Relaxed structures: TiSiC2

In TiSiC2, every Ti atom was replaced by V or Hf. Each began in the structure of TiSiC2, and the atoms and the lattice relaxed within its symmetry.

HfSiC2 (R3m), held on the lattice of TiSiC2, relaxed in PBE (VASP):
{"group": "R3m", "cell": {"a": 3.192, "c": 16.11}, "sites": [["C", "3a", 0, 0, 0.0115], ["C", "3a", 0, 0, 0.4905], ["Hf", "3a", 0, 0, 0.6232], ["Si", "3a", 0, 0, 0.1248]]}
